SnHg3Mg4S6Te2 (I4mm)

This crystal was derived from Pb2Cd2S3Te (P4mm; itself made from PbS by substitution) by replacing Pb by Hg, then replacing Cd by Mg, then replacing 25% of the Hg by Sn in an ordered pattern.

Method
r2SCAN: meta-GGA DFT (VASP), gave the structure
PBEsol: plane-wave DFT (VASP), relaxed for itself
PET-OMat-S: machine-learned potential, relaxed for itself

Computing times, on virtual CPUs of a shared Intel Xeon server
Method | k-points | One run
r2SCAN (VASP) | 6×6×6 | 4 min on 4 CPUs
PBEsol (VASP) | 6×6×6 | 3.9 min on 2 CPUs
PET-OMat-S | n/a | under 1 s on 1 CPU
One run is the wall time to compute the 16-atom cell from scratch, at fixed geometry with those k-points, plus any analysis of its bands, orbitals and charges, which differs between methods.

The formation energy's elemental references include the S8 molecule. The density of states is a broadened average over interpolated bands, and can be 20% or more from the value at the Fermi level itself.

Properties
Formation energy (eV/atom): r2SCAN gives −0.755, PBEsol gives −0.673, PET-OMat-S gives −0.625
Volume per atom (Å³): r2SCAN gives 23.52, PBEsol gives 22.78, PET-OMat-S gives 24.07
Bulk modulus (GPa): PET-OMat-S gives 41
Density of states within 0.4 eV of E_F (states/eV per atom): r2SCAN gives 0.14, PBEsol gives 0.16

It has no band gap in r2SCAN, and the states at the Fermi level are mainly Te p and S p.

Stability
At 0 K, PET-OMat-S finds it unstable, with imaginary vibration in a supercell of 64 atoms (down to 167i cm⁻¹). Its r2SCAN energy of mixing from Hg2Mg2S3Te and Sn2Mg2S3Te in the P4mm structure is +18 meV/atom.

Structure
data_SnHg3Mg4S6Te2
_symmetry_space_group_name_H-M 'I4mm'
_symmetry_Int_Tables_number 107
_cell_length_a 5.299
_cell_length_b 5.299
_cell_length_c 26.805
_cell_angle_alpha 90
_cell_angle_beta 90
_cell_angle_gamma 90
loop_
_atom_site_label
_atom_site_fract_x
_atom_site_fract_y
_atom_site_fract_z
S1 0 0 0.2745
S2 0 0 0.7788
S3 0 0.5 0.3844
S4 0 0 0.9812
S5 0 0 0.4969
Mg1 0 0.5 0.4748
Mg2 0 0 0.3681
Mg3 0 0 0.8756
Te1 0 0.5 0.1426
Sn1 0 0 0.0923
Hg1 0 0 0.5982
Hg2 0 0.5 0.2654